Crystal record: Sc2Ag2Ti2Se5S3 (Cm)

Sc2Ag2Ti2Se5S3 was modelled from ScAgTiS4 (Imma) by replacing 62.5% of the S by Se in an ordered pattern.

How was it computed?
Structure relaxed by r2SCAN in the program VASP. Also run on that structure: the hybrid HSE06 (VASP). Relaxed separately: PBEsol (VASP).

Computing times, on virtual CPUs of a shared AMD EPYC server
Method | k-points | One run
r2SCAN (VASP) | 5×5×5 | not given
r2SCAN (GPAW) | 5×5×5 | 38 min on 8 CPUs
PBEsol (VASP) | 5×5×5 | not given
TM (VASP) | 5×5×5 | not given
B1WC (VASP) | 2×2×2 | not given
HSE06 (VASP) | 2×2×2 | not given
One run is the wall time to compute the 14-atom cell from scratch, at fixed geometry with those k-points, plus any analysis of its bands, orbitals and charges, which differs between methods. Semilocal runs correct the energies, forces and stresses of B1WC (VASP) and HSE06 (VASP) for a coarse k-mesh, and a single run's time leaves them out.

The formation energy's elemental references include the S8 molecule. The HSE06 k-mesh is coarse, which can put its gap about 0.1 eV off.

Where are the atoms?
data_Sc2Ag2Ti2Se5S3
_symmetry_space_group_name_H-M 'Cm'
_symmetry_Int_Tables_number 8
_cell_length_a 13.253
_cell_length_b 7.448
_cell_length_c 7.837
_cell_angle_alpha 90
_cell_angle_beta 125.7
_cell_angle_gamma 90
loop_
_atom_site_label
_atom_site_fract_x
_atom_site_fract_y
_atom_site_fract_z
S1 0.239 0 0.6965
S2 0.7578 0 0.2984
Se1 0.2463 0 0.2719
S3 0.7552 0 0.7206
Se2 0.0125 0.2442 0.266
Se3 0.4874 0.2536 0.7413
Sc1 0.9992 0 0.5034
Sc2 0.9949 0 0.9978
Ti1 0.2498 0.2541 0.5032
Ag1 0.658 0 0.9139
Ag2 0.3502 0 0.0765

What does the calculation predict?
Property | Method and value
Band gap (eV) | r2SCAN gives 0.00, HSE06 gives 0.36, PBEsol gives 0.00
Formation energy (eV/atom) | r2SCAN gives −1.343, PBEsol gives −1.151
Volume per atom (Å³) | r2SCAN gives 22.44, PBEsol gives 21.60

It has no band gap in r2SCAN.

What is known of its stability?
At 0 K, the machine-learned potential PET-OMAD-S finds no imaginary vibration at the zone centre. Its r2SCAN energy of mixing from ScAgTiS4 and ScAgTiSe4 in the Imma structure is +11 meV/atom.